Relaxed structures: Pb3CdSnTe5

Biaxial strain was applied to Pb3CdSnTe5 in the (0001) plane. Positive strain is tensile. The atoms and the rest of the lattice relaxed, so that the only stress is the imposed one.

Pb3CdSnTe5 (R3m), relaxed in r2SCAN (VASP):
{"group": "R3m", "cell": {"a": 4.534, "c": 55.494}, "sites": [["Cd", "3a", 0, 0, 0.7997], ["Pb", "3a", 0, 0, 0.1976], ["Pb", "3a", 0, 0, 0.4017], ["Pb", "3a", 0, 0, 0.6001], ["Sn", "3a", 0, 0, 0.0011], ["Te", "3a", 0, 0, 0.1033], ["Te", "3a", 0, 0, 0.3016], ["Te", "3a", 0, 0, 0.4959], ["Te", "3a", 0, 0, 0.7002], ["Te", "3a", 0, 0, 0.8989]]}

Pb3CdSnTe5 (R3m), -0.8% biaxial strain in the (0001) plane, relaxed in r2SCAN (VASP):
{"group": "R3m", "cell": {"a": 4.498, "c": 55.943}, "sites": [["Cd", "3a", 0, 0, 0.7997], ["Pb", "3a", 0, 0, 0.1975], ["Pb", "3a", 0, 0, 0.4017], ["Pb", "3a", 0, 0, 0.6001], ["Sn", "3a", 0, 0, 0.0011], ["Te", "3a", 0, 0, 0.1034], ["Te", "3a", 0, 0, 0.3017], ["Te", "3a", 0, 0, 0.4958], ["Te", "3a", 0, 0, 0.7001], ["Te", "3a", 0, 0, 0.8989]]}

Pb3CdSnTe5 (R3m), -0.8% biaxial strain in the (0001) plane, relaxed in PBEsol (VASP):
{"group": "R3m", "cell": {"a": 4.439, "c": 55.131}, "sites": [["Cd", "3a", 0, 0, 0.7997], ["Pb", "3a", 0, 0, 0.1974], ["Pb", "3a", 0, 0, 0.4019], ["Pb", "3a", 0, 0, 0.6], ["Sn", "3a", 0, 0, 0.0011], ["Te", "3a", 0, 0, 0.1035], ["Te", "3a", 0, 0, 0.3017], ["Te", "3a", 0, 0, 0.4957], ["Te", "3a", 0, 0, 0.7002], ["Te", "3a", 0, 0, 0.8989]]}

Pb3CdSnTe5 (R3m), +0.8% biaxial strain in the (0001) plane, relaxed in r2SCAN (VASP):
{"group": "R3m", "cell": {"a": 4.57, "c": 55.034}, "sites": [["Cd", "3a", 0, 0, 0.2003], ["Pb", "3a", 0, 0, 0.4], ["Pb", "3a", 0, 0, 0.5983], ["Pb", "3a", 0, 0, 0.8025], ["Sn", "3a", 0, 0, 0.9989], ["Te", "3a", 0, 0, 0.1011], ["Te", "3a", 0, 0, 0.2998], ["Te", "3a", 0, 0, 0.5041], ["Te", "3a", 0, 0, 0.6984], ["Te", "3a", 0, 0, 0.8967]]}

Pb3CdSnTe5 (R3m), +0.8% biaxial strain in the (0001) plane, relaxed in PBEsol (VASP):
{"group": "R3m", "cell": {"a": 4.511, "c": 54.144}, "sites": [["Cd", "3a", 0, 0, 0.7997], ["Pb", "3a", 0, 0, 0.1974], ["Pb", "3a", 0, 0, 0.4019], ["Pb", "3a", 0, 0, 0.6], ["Sn", "3a", 0, 0, 0.0011], ["Te", "3a", 0, 0, 0.1036], ["Te", "3a", 0, 0, 0.3016], ["Te", "3a", 0, 0, 0.4957], ["Te", "3a", 0, 0, 0.7003], ["Te", "3a", 0, 0, 0.8988]]}

Pb3CdSnTe5 (R3m), +1.6% biaxial strain in the (0001) plane, relaxed in r2SCAN (VASP):
{"group": "R3m", "cell": {"a": 4.607, "c": 54.578}, "sites": [["Cd", "3a", 0, 0, 0.2003], ["Pb", "3a", 0, 0, 0.4], ["Pb", "3a", 0, 0, 0.5983], ["Pb", "3a", 0, 0, 0.8025], ["Sn", "3a", 0, 0, 0.9989], ["Te", "3a", 0, 0, 0.1011], ["Te", "3a", 0, 0, 0.2997], ["Te", "3a", 0, 0, 0.5041], ["Te", "3a", 0, 0, 0.6984], ["Te", "3a", 0, 0, 0.8967]]}

Pb3CdSnTe5 (R3m), +1.6% biaxial strain in the (0001) plane, relaxed in PBEsol (VASP):
{"group": "R3m", "cell": {"a": 4.546, "c": 53.646}, "sites": [["Cd", "3a", 0, 0, 0.2004], ["Pb", "3a", 0, 0, 0.4], ["Pb", "3a", 0, 0, 0.5981], ["Pb", "3a", 0, 0, 0.8026], ["Sn", "3a", 0, 0, 0.9989], ["Te", "3a", 0, 0, 0.1012], ["Te", "3a", 0, 0, 0.2997], ["Te", "3a", 0, 0, 0.5043], ["Te", "3a", 0, 0, 0.6984], ["Te", "3a", 0, 0, 0.8964]]}

Pb3CdSnTe5 (R3m), +1.6% biaxial strain in the (0001) plane, other dimensions held, relaxed in r2SCAN (VASP):
{"group": "R3m", "cell": {"a": 4.607, "c": 55.482}, "sites": [["Cd", "3a", 0, 0, 0.2003], ["Pb", "3a", 0, 0, 0.3999], ["Pb", "3a", 0, 0, 0.5982], ["Pb", "3a", 0, 0, 0.8024], ["Sn", "3a", 0, 0, 0.9989], ["Te", "3a", 0, 0, 0.1011], ["Te", "3a", 0, 0, 0.2998], ["Te", "3a", 0, 0, 0.5041], ["Te", "3a", 0, 0, 0.6984], ["Te", "3a", 0, 0, 0.8967]]}

Pb3CdSnTe5 (R3m), +1.6% biaxial strain in the (0001) plane, other dimensions held, relaxed in PBEsol (VASP):
{"group": "R3m", "cell": {"a": 4.546, "c": 54.64}, "sites": [["Cd", "3a", 0, 0, 0.2003], ["Pb", "3a", 0, 0, 0.4], ["Pb", "3a", 0, 0, 0.5981], ["Pb", "3a", 0, 0, 0.8026], ["Sn", "3a", 0, 0, 0.9989], ["Te", "3a", 0, 0, 0.1012], ["Te", "3a", 0, 0, 0.2997], ["Te", "3a", 0, 0, 0.5043], ["Te", "3a", 0, 0, 0.6984], ["Te", "3a", 0, 0, 0.8965]]}
